Relaxed structures: SnGe5Si2

In SnGe5Si2, every Ge atom was replaced by C or Pb. Each began in the structure of SnGe5Si2, and the atoms and the lattice relaxed within its symmetry.

SnGe5Si2 (I-4), relaxed in rev-vdW-DF2 (CP2K):
{"group": "I-4", "cell": {"a": 5.812, "c": 11.581}, "sites": [["Ge", "2d", 0, 0.5, 0.75], ["Ge", "8g", 0.2279, 0.7615, 0.1291], ["Si", "2a", 0, 0, 0], ["Si", "2c", 0, 0.5, 0.25], ["Sn", "2b", 0, 0, 0.5]]}

SnC5Si2 (I-4), relaxed in rev-vdW-DF2 (CP2K):
{"group": "I-4", "cell": {"a": 4.372, "c": 8.719}, "sites": [["C", "2d", 0, 0.5, 0.75], ["C", "8g", 0.1942, 0.2584, 0.8565], ["Si", "2a", 0, 0, 0], ["Si", "2c", 0, 0.5, 0.25], ["Sn", "2b", 0, 0, 0.5]]}

SnPb5Si2 (I-4), relaxed in PBEsol (our DFT code):
{"group": "I-4", "cell": {"a": 6.516, "c": 12.9}, "sites": [["Pb", "2d", 0, 0.5, 0.75], ["Pb", "8g", 0.2167, 0.746, 0.1235], ["Si", "2a", 0, 0, 0], ["Si", "2c", 0, 0.5, 0.25], ["Sn", "2b", 0, 0, 0.5]]}

SnPb5Si2 (I-4), relaxed in rev-vdW-DF2 (CP2K):
{"group": "I-4", "cell": {"a": 6.621, "c": 13.09}, "sites": [["Pb", "2d", 0, 0.5, 0.75], ["Pb", "8g", 0.2175, 0.7469, 0.1239], ["Si", "2a", 0, 0, 0], ["Si", "2c", 0, 0.5, 0.25], ["Sn", "2b", 0, 0, 0.5]]}
